Monoclinic KNa7Ni2O6 from first principles

The starting structure is that of RbNa7Co2O6 (C2/m), with Co replaced by Ni, and Rb replaced by K.

VASP relaxed the atoms and the lattice in PBE+U, with PBE PAW potentials (O, Na_pv, K_sv, Ni_pv), a 520 eV cutoff, Gaussian smearing of 0.05 eV, U = 6.2 eV on Ni d and 6×6×2 k-points along the computed cell's own vectors. r2SCAN was run once at that geometry, with no U, from the same starting spins. The spins are collinear and spin–orbit coupling is left out, so no moment has an orbital part. An atom's moment is the part within a sphere round it, so the atoms' moments needn't add up to the cell's. In a test, such moments on V to Ni lay typically 0.2 to 0.4 μB from measured ordered moments. In a test, a search of spin orders like the one below ended with antiparallel spins for three in four known antiferromagnets, and with parallel ones for seven in eight ferromagnets.

Computing times, on virtual CPUs of a shared server
Method | k-points | Work | Runs | Total CPU time
PBE+U (VASP) | 6×6×2 | 1 cell of 16 atoms, relaxed | 6 | 2.2 h
r2SCAN (VASP) | 6×6×2 | 1 cell of 16 atoms, fixed geometry | 1 | 63 min
A total includes any relaxation, mostly from another method's geometry, and further runs for band edges, spin states, other properties or references, whose cells and meshes can differ.

The PBE+U formation energy is against the pure elements, each relaxed by the same method but with no U on Ni. It includes the fitted corrections of Wang et al. (2021) that the Materials Project uses: −0.687 eV for each O and −2.541 eV for each Ni. In a test on known compounds, such values lay typically 0.05 eV per atom from measured enthalpies, and over 0.18 in one case of ten. It doesn't show whether the crystal is stable against other compounds.

The crystal is monoclinic (C2/m). Its 16-atom cell in extended XYZ format, in Å:
16
Lattice="5.4601 -2.172 -0.0416 5.4601 2.172 -0.0416 -0.3378 0 10.7539" pbc="T T T"
O 4.243 0 8.228
O 3.515 0 1.108
O 7.067 0 9.563
O 3.459 0 4.25
O 6.34 0 2.443
O 7.124 0 6.421
Na 1.569 0 2.424
Na 2.744 0 6.436
Na 8.308 0 0.959
Na 7.839 0 4.235
Na 9.013 0 8.247
Na 2.274 0 9.712
Na 5.46 0 -0.042
K -0.169 0 5.377
Ni 4.495 0 2.704
Ni 6.088 0 7.967

Spin moments in μB, in the same order of atoms:
PBE+U: −0.09 0.11 −0.11 0.10 0.09 −0.10 0.00 0.00 0.00 0.00 0.00 0.00 0.00 0.00 1.63 −1.63
r2SCAN: −0.15 0.18 −0.18 0.16 0.15 −0.16 0.00 0.00 0.00 0.00 0.00 0.00 0.00 0.00 1.47 −1.47

Property | Method and value
Net spin moment of the 16-atom cell | PBE+U gives 0.00 μB, r2SCAN gives 0.00 μB
Formation energy | PBE+U gives −1.372 eV/atom
Volume | PBE+U gives 15.94 Å³ per atom

In PBE+U the state given has antiparallel spins that cancel, and a gap at the computed k-points. Its spins started with sizes of 3 μB on Ni. The crystal was first relaxed from a start with parallel spins, and one other pattern of signs was then tried at that geometry. That lay 2 meV per atom of Ni below the first state, so it was relaxed in its turn and is the one given. The first had parallel spins, with a net moment of 4.00 μB for this cell. So small a difference leaves the true order open. The relaxation kept the symmetry of the atoms and their starting spins. Any distortions of under 0.02 Å were then averaged out.